Computed properties of Ba2HgO2Br2 (C2/m)

The starting structure is a calculated one, made by putting other elements into a structure from the Materials Project or the Crystallography Open Database and relaxing it with the learned potential PET-OMat.

How was it computed?
Our DFT code relaxed the cell in HSE06, with our DFT code's soft PAW datasets, plane waves to 420 eV, Gaussian smearing of 0.02 eV. That geometry also served for the hybrid HISS+SOC (our DFT code). A copy was also relaxed with r2SCAN (our DFT code).

Computing times, on virtual CPUs of a shared AMD EPYC server
Method | k-points | One run
HSE06 (our DFT code) | 6×6×4 | 65 s on 2 CPUs
HSE06 (VASP) | 4×4×2 | not given
r2SCAN (our DFT code) | 6×6×4 | 48 s on 1 CPU
r2SCAN+D4 (our DFT code) | 6×6×4 | 55 s on 2 CPUs
mBEEF (VASP) | 6×6×4 | not given
HISS+SOC (our DFT code) | 4×4×2 | 2.7 min on 2 CPUs
One run is the wall time to compute the 7-atom cell from scratch, at fixed geometry with those k-points, plus any analysis of its bands, orbitals and charges, which differs between methods. Semilocal runs correct the energies, forces and stresses of HSE06 (VASP) for a coarse k-mesh, and a single run's time leaves them out.

The formation energy's elemental references include the Br2 molecule. HISS is a doubly range-separated hybrid on PBE, with exact exchange only at middle range.

What does the calculation predict?
Method | Band gap (eV) | Formation energy (eV/atom) | Volume per atom (Å³) | Harmonic-mean electron mass (m_e)
HSE06 | 4.92 | −2.098 | 26.80 | n/a
r2SCAN | 3.93 | −2.249 | 26.61 | 0.545
HISS+SOC | 5.44 | n/a | n/a | n/a

In HSE06 the gap is indirect; the valence edge is mainly Br p.

What is known of its stability?
At 0 K, PBEsol in our DFT code finds no imaginary vibration at the zone centre.

Where are the atoms?
The crystal is monoclinic (C2/m). Its primitive cell in extended XYZ format, in Å:
7
Lattice="6.094 -2.1478 -0.0261 6.094 2.1478 -0.0261 -4.3786 0 7.1856" pbc="T T T"
O 1.936 0 0.453
O 5.874 0 6.68
Br 2.391 0 4.548
Br 5.418 0 2.585
Ba -0.963 0 5.467
Ba 8.772 0 1.667
Hg 0 0 0

Ba has 5 Br at 3.48 to 3.59 and 3 O at 2.59 to 2.63 Å; Hg has 4 Br at 3.45 and 2 O at 1.99 Å.